Relaxed structures: U2Pd2In

Films of U2Pd2In with (100) faces were cut to different thicknesses. Each has the bulk's composition, and bare surfaces. The in-plane lattice was held at the bulk's, and all atoms relaxed.

U2Pd2In (P4/mbm), spin-polarized, relaxed in PBEsol (VASP):
{"group": "P4/mbm", "cell": {"a": 7.463, "c": 3.771}, "sites": [["In", "2b", 0, 0, 0.5], ["Pd", "4h", 0.1362, 0.3638, 0.5], ["U", "4g", 0.1643, 0.6643, 0]]}

The (100) surface of U2Pd2In (P4/mbm), 3.7 Å film, spin-polarized, relaxed in PBEsol (VASP):
5
Lattice="7.4629 0 0 0 3.771 0 0 0 15.4527" pbc="T T F"
Pd 2.581 1.885 6.451
U 4.82 0 6.996
In 0 1.885 7.726
U 2.643 0 8.457
Pd 4.881 1.885 9.002

The (100) surface of U2Pd2In (P4/mbm), 7.5 Å film, spin-polarized, relaxed in PBEsol (VASP):
10
Lattice="7.4629 0 0 0 3.771 0 0 0 19.1841" pbc="T T F"
Pd 2.53 1.885 6.506
U 4.648 0 7.102
In 7.387 1.885 7.535
U 2.798 0 8.625
Pd 5.024 1.885 9.197
Pd 1.293 1.885 9.987
U 6.53 0 10.559
In 3.656 1.885 11.649
U 0.917 0 12.082
Pd 6.262 1.885 12.679

The (100) surface of U2Pd2In (P4/mbm), 11.2 Å film, spin-polarized, relaxed in PBEsol (VASP):
15
Lattice="7.4629 0 0 0 3.771 0 0 0 22.9156" pbc="T T F"
U 4.888 0 6.706
Pd 2.718 1.885 6.802
In 0.016 1.885 7.628
Pd 4.785 1.885 8.805
U 2.48 0 8.938
U 6.266 0 10.253
Pd 1.013 1.885 10.406
In 3.731 1.885 11.458
Pd 6.45 1.885 12.509
U 1.197 0 12.663
U 4.983 0 13.977
Pd 2.678 1.885 14.111
In 7.447 1.885 15.287
Pd 4.745 1.885 16.113
U 2.574 0 16.209
